Cs2ZrBr3Cl3 (P1)

This crystal was built from Cs2ZrCl6 (P-3m1) by replacing 50% of the Cl by Br in an ordered pattern.

Structure relaxed by r2SCAN in our DFT code. Also run on that structure: the hybrid HSE06 (VASP). Relaxed separately: PBEsol (our DFT code).

Computing times, on virtual CPUs of a shared AMD EPYC server
Method | k-points | One run
r2SCAN (our DFT code) | 4×4×4 | 1.9 min on 1 CPU
PBEsol (our DFT code) | 4×4×4 | 57 s on 1 CPU
r2SCAN+rVV10 (our DFT code) | 4×4×4 | 60 s on 1 CPU
rMGGAC (VASP) | 4×4×4 | not given
HSE06 (VASP) | 2×2×3 | not given
DD-RSH-CAM (our DFT code) | 2×2×3 | 69 s on 1 CPU
One run is the wall time to compute the 9-atom cell from scratch, at fixed geometry with those k-points, plus any analysis of its bands, orbitals and charges, which differs between methods. One run of DD-RSH-CAM (our DFT code) leaves out the run for its permittivity.

The formation energy's elemental references include the Br2 molecule.

Method | Band gap (eV) | Formation energy (eV/atom) | Volume per atom (Å³) | Mean static permittivity
r2SCAN | 3.34 | −2.176 | 34.14 | 7.5
HSE06 | 4.15 | n/a | n/a | n/a
PBEsol | 2.91 | −1.943 | 32.64 | 8.7

In r2SCAN the gap is nearly direct; the valence edge is mainly Br p; the conduction edge is mainly Zr d. The hybrid DD-RSH-CAM in our DFT code disagrees on the band gap, giving 5.79 eV. Local-orbital LDA in the program SIESTA disagrees on the volume per atom, giving 29.39 Å³.

At 0 K, r2SCAN finds no imaginary vibration at the zone centre. Its r2SCAN energy of mixing from Cs2ZrCl6 and Cs2ZrBr6 in the P-3m1 structure is +4 meV/atom.

The crystal is triclinic (P1). Its primitive cell in POSCAR format:
Cs2ZrBr3Cl3
1.0
6.5335 0.0477 -3.7338
-6.5598 -0.0145 -3.7787
0.031 6.2482 -0.0294
Cl Br Zr Cs
3 3 1 2
Direct
0.314 0.1603 0.7729
0.6879 0.8448 0.2307
0.1604 0.3166 0.2264
0.8331 0.1658 0.7646
0.17 0.8365 0.2367
0.8338 0.6715 0.764
0.0027 0.0051 0.0044
0.6626 0.3346 0.2598
0.3356 0.6646 0.7404